Triclinic Ag4Sn2SeS3Te2 from first principles

Ag4Sn2SeS3Te2 was built from Ag2SnSe2Te (Cmc21) by replacing 75% of the Se by S in an ordered pattern.

r2SCAN: meta-GGA DFT (our DFT code), gave the structure
G0W0@r2SCAN: many-body GW (VASP), at the r2SCAN geometry
PBEsol: plane-wave DFT (our DFT code), relaxed for itself

Computing times, on virtual CPUs of a shared AMD EPYC server
Method | k-points | One run
r2SCAN (our DFT code) | 4×4×3 | 2.9 min on 1 CPU
PBEsol (our DFT code) | 4×4×3 | 1.9 min on 1 CPU
r2SCANh (our DFT code) | 2×2×2 | 76 s on 2 CPUs
HSE06 (our DFT code) | 2×2×2 | 90 s on 1 CPU
G0W0@r2SCAN (VASP) | 2×2×2 | not given
evGW@r2SCAN (VASP) | 2×2×1 | not given
One run is the wall time to compute the 12-atom cell from scratch, at fixed geometry with those k-points, plus any analysis of its bands, orbitals and charges, which differs between methods. Semilocal runs correct the energies, forces and stresses of r2SCANh (our DFT code) and HSE06 (our DFT code) for a coarse k-mesh, and a single run's time leaves them out.

The G0W0@r2SCAN gap is rough, as its basis and k-mesh aren't fully converged. Spin-orbit coupling is left out of the properties listed below, though the crystal holds Te. The formation energy's elemental references include the S8 molecule.

Triclinic, P1 (No. 1), with a = 7.158 Å, b = 7.291 Å, c = 7.307 Å, α = 61.3°, β = 89.8°, γ = 89.7°
S (0.636, 0.673, 0.003), (0.634, 0.994, 0.337), (0.138, 0.004, 0.663)
Se (0.142, 0.332, 0.005)
Ag (0.987, 0.685, 0.959), (0.515, 0.334, 0.030), (0.986, 0.016, 0.343), (0.490, 0.964, 0.670)
Sn (0.547, 0.689, 0.312), (0.050, 0.311, 0.684)
Te (0.153, 0.675, 0.320), (0.654, 0.322, 0.672)

Band gap (eV): r2SCAN gives 0.48, G0W0@r2SCAN gives 0.80, PBEsol gives 0.00
Formation energy (eV/atom): r2SCAN gives −0.254, PBEsol gives −0.162
Volume per atom (Å³): r2SCAN gives 27.87, PBEsol gives 26.80
Bulk modulus (GPa): PBEsol gives 52

In r2SCAN the gap is direct; the valence edge is mainly S p and Ag d. evGW@r2SCAN tends to overestimate gaps. The self-consistent evGW@r2SCAN in the program VASP gives a band gap of 0.81 eV. The hybrid HSE06 in our DFT code disagrees on the band gap, giving 1.11 eV. The hybrid r2SCANh in our DFT code disagrees on the band gap, giving 1.10 eV.

At 0 K, r2SCAN finds no imaginary vibration at the zone centre.